YInCl6 (C2/c)

This crystal was modelled from YInCl6 (C2) by rearranging the Y and In atoms into a pattern of space group C2/c.

Method
The geometry is from r2SCAN+D3(BJ) (VASP, 450 eV cutoff) under symmetry constraints. Single-point runs followed with the hybrid HSE06+D3(BJ) (VASP).

Computing times, on virtual CPUs of a shared Intel Xeon server
Method | k-points | One run
r2SCAN+D3(BJ) (VASP) | 4×3×3 | 6.5 min on 2 CPUs
r2SCAN+rVV10 (VASP) | 4×3×3 | 3.3 min on 12 CPUs
HLE17 (VASP) | 4×3×3 | 6.8 min on 2 CPUs
PBEsol0 (VASP) | 2×2×2 | 2.5 min on 16 CPUs
HSE06+D3(BJ) (VASP) | 2×2×2 | 2.9 min on 16 CPUs
HSE06+BSE (VASP) | 4×3×3 | 50 min on 16 CPUs
One run is the wall time to compute the 16-atom cell from scratch, at fixed geometry with those k-points, plus any analysis of its bands, orbitals and charges, which differs between methods. The time of a method with +BSE in its name includes its semilocal bands and screening, but not the run whose gap it borrows.

Optical values are for the mean permittivity over polarisations, from direct transitions, broadened by 0.1 eV or more, and lack excitons, local fields and phonons. They have a k-mesh of their own (6×4×4), which can leave them a few per cent off. For HSE06+D3(BJ) they come from the transitions of r2SCAN+D3(BJ), all moved by the difference between the direct gaps, which can jump by a few tenths of an eV where that gap changes its k-point or its bands. The onset of absorption is not the band gap. In tests on known crystals, it was typically 23% too low in PBEsol and 8% too low in r2SCAN, but 9% too high with the hybrid HSE06.

Structure
The crystal is monoclinic (C2/c). Its primitive cell in extended XYZ format, in Å:
16
Lattice="-6.5879 0 -0.0095 1.0816 -5.7522 5.943 1.0816 5.7522 5.943" pbc="T T T"
Cl -4.566 -3.634 7.417
Cl -1.272 1.808 7.422
Cl -3.152 1.808 4.455
Cl 0.142 -3.634 4.459
Cl -3.383 -1.77 4.53
Cl -0.054 4.03 4.461
Cl -4.371 4.03 7.415
Cl -1.041 -1.77 7.346
Cl -2.158 -0.104 1.477
Cl -4.335 -0.057 7.341
Cl -0.089 -0.057 4.535
Cl -2.266 -0.104 10.4
Y 1.082 -5.611 5.943
Y -2.212 3.785 5.938
In -2.212 -0.022 5.938
In 1.082 -1.804 5.943

Stability
At 0 K, the machine-learned potential PET-MAD-S 1.6+D3(BJ) finds no imaginary vibration in a supercell of 32 atoms.

Properties
Band gap (eV): r2SCAN+D3(BJ) gives 4.35, HSE06+D3(BJ) gives 5.17
Formation energy (eV/atom): r2SCAN+D3(BJ) gives −2.043
Volume per atom (Å³): r2SCAN+D3(BJ) gives 28.14
Onset of strong absorption (10 per μm), in eV: r2SCAN+D3(BJ) gives 4.77, HSE06+D3(BJ) gives 5.53

In r2SCAN+D3(BJ) the gap is nearly direct in this ordered cell; the valence edge is mainly Cl p; the conduction edge is mainly In s and Cl p. Excitons were added by the Bethe-Salpeter equation (HSE06+BSE, in VASP), on PBEsol bands moved rigidly to the gap of HSE06+D3(BJ). A supercell's folded zone can make an indirect gap and its exciton count as direct. In tests, such excitons' binding energies lay up to 35% above those of published calculations. The ions are held still. In a polar crystal their screening weakens the real binding, at times severalfold if it is well under 1 eV. The equation's k-mesh and limited bands can put its refractive index 5% off, or 10% near the absorption edge. HSE06's gap is often 1 to 3 eV too narrow in a wide-gap crystal, and about 1 eV in a thin film, which puts the excitons too low by as much, and an index up to 15% too high. In HSE06+BSE, the lowest direct exciton's binding energy is 1.17 eV, the lowest bright exciton's energy is 4.24 eV, the onset of strong absorption is 4.18 eV and the mean refractive index at 589 nm is 1.93. The binding energy counts from the smallest direct gap, and that exciton is dark or weak.